Relaxed structures: Ti2NbIn

In Ti2NbIn, every In atom was replaced by Mg or Sn. Each began in the structure of Ti2NbIn, and the atoms and the lattice relaxed within its symmetry.

Ti2NbIn (P4/mmm), relaxed in SOGGA11 (VASP):
{"group": "P4/mmm", "cell": {"a": 3.395, "c": 6.63}, "sites": [["In", "1d", 0.5, 0.5, 0.5], ["Nb", "1c", 0.5, 0.5, 0], ["Ti", "2g", 0, 0, 0.2206]]}

Ti2NbIn (P4/mmm), relaxed in WC (GPAW):
{"group": "P4/mmm", "cell": {"a": 3.335, "c": 6.386}, "sites": [["In", "1d", 0.5, 0.5, 0.5], ["Nb", "1c", 0.5, 0.5, 0], ["Ti", "2g", 0, 0, 0.2271]]}

Ti2NbIn (P4/mmm), relaxed in r2SCAN+D3(BJ)-ATM (our DFT code):
{"group": "P4/mmm", "cell": {"a": 3.352, "c": 6.437}, "sites": [["In", "1d", 0.5, 0.5, 0.5], ["Nb", "1c", 0.5, 0.5, 0], ["Ti", "2g", 0, 0, 0.2266]]}

Ti2NbMg (P4/mmm), relaxed in SOGGA11 (VASP):
{"group": "P4/mmm", "cell": {"a": 3.338, "c": 6.985}, "sites": [["Mg", "1d", 0.5, 0.5, 0.5], ["Nb", "1c", 0.5, 0.5, 0], ["Ti", "2g", 0, 0, 0.2109]]}

Ti2NbMg (P4/mmm), relaxed in WC (GPAW):
{"group": "P4/mmm", "cell": {"a": 3.299, "c": 6.639}, "sites": [["Mg", "1d", 0.5, 0.5, 0.5], ["Nb", "1c", 0.5, 0.5, 0], ["Ti", "2g", 0, 0, 0.218]]}

Ti2NbMg (P4/mmm), relaxed in r2SCAN+D3(BJ)-ATM (our DFT code):
{"group": "P4/mmm", "cell": {"a": 3.308, "c": 6.693}, "sites": [["Mg", "1d", 0.5, 0.5, 0.5], ["Nb", "1c", 0.5, 0.5, 0], ["Ti", "2g", 0, 0, 0.2194]]}

Ti2NbSn (P4/mmm), relaxed in PBEsol (our DFT code):
{"group": "P4/mmm", "cell": {"a": 3.398, "c": 6.114}, "sites": [["Nb", "1c", 0.5, 0.5, 0], ["Sn", "1d", 0.5, 0.5, 0.5], ["Ti", "2g", 0, 0, 0.2339]]}

Ti2NbSn (P4/mmm), relaxed in SOGGA11 (VASP):
{"group": "P4/mmm", "cell": {"a": 3.471, "c": 6.268}, "sites": [["Nb", "1c", 0.5, 0.5, 0], ["Sn", "1d", 0.5, 0.5, 0.5], ["Ti", "2g", 0, 0, 0.2307]]}

Ti2NbSn (P4/mmm), relaxed in WC (GPAW):
{"group": "P4/mmm", "cell": {"a": 3.401, "c": 6.112}, "sites": [["Nb", "1c", 0.5, 0.5, 0], ["Sn", "1d", 0.5, 0.5, 0.5], ["Ti", "2g", 0, 0, 0.2342]]}

Ti2NbSn (P4/mmm), relaxed in r2SCAN+D3(BJ)-ATM (our DFT code):
{"group": "P4/mmm", "cell": {"a": 3.418, "c": 6.151}, "sites": [["Nb", "1c", 0.5, 0.5, 0], ["Sn", "1d", 0.5, 0.5, 0.5], ["Ti", "2g", 0, 0, 0.2341]]}

Ti2NbMg (P4/mmm), held on the lattice of Ti2NbIn, relaxed in r2SCAN (our DFT code):
{"group": "P4/mmm", "cell": {"a": 3.365, "c": 6.465}, "sites": [["Mg", "1d", 0.5, 0.5, 0.5], ["Nb", "1c", 0.5, 0.5, 0], ["Ti", "2g", 0, 0, 0.2212]]}

Ti2NbMg (P4/mmm), held on the lattice of Ti2NbIn, relaxed in PBEsol (our DFT code):
{"group": "P4/mmm", "cell": {"a": 3.334, "c": 6.387}, "sites": [["Mg", "1d", 0.5, 0.5, 0.5], ["Nb", "1c", 0.5, 0.5, 0], ["Ti", "2g", 0, 0, 0.221]]}

Ti2NbMg (P4/mmm), held on the lattice of Ti2NbIn, relaxed in SOGGA11 (VASP):
{"group": "P4/mmm", "cell": {"a": 3.395, "c": 6.63}, "sites": [["Mg", "1d", 0.5, 0.5, 0.5], ["Nb", "1c", 0.5, 0.5, 0], ["Ti", "2g", 0, 0, 0.2165]]}

Ti2NbMg (P4/mmm), held on the lattice of Ti2NbIn, relaxed in WC (GPAW):
{"group": "P4/mmm", "cell": {"a": 3.335, "c": 6.387}, "sites": [["Mg", "1d", 0.5, 0.5, 0.5], ["Nb", "1c", 0.5, 0.5, 0], ["Ti", "2g", 0, 0, 0.2219]]}

Ti2NbMg (P4/mmm), held on the lattice of Ti2NbIn, relaxed in r2SCAN+D3(BJ)-ATM (our DFT code):
{"group": "P4/mmm", "cell": {"a": 3.352, "c": 6.437}, "sites": [["Mg", "1d", 0.5, 0.5, 0.5], ["Nb", "1c", 0.5, 0.5, 0], ["Ti", "2g", 0, 0, 0.2223]]}
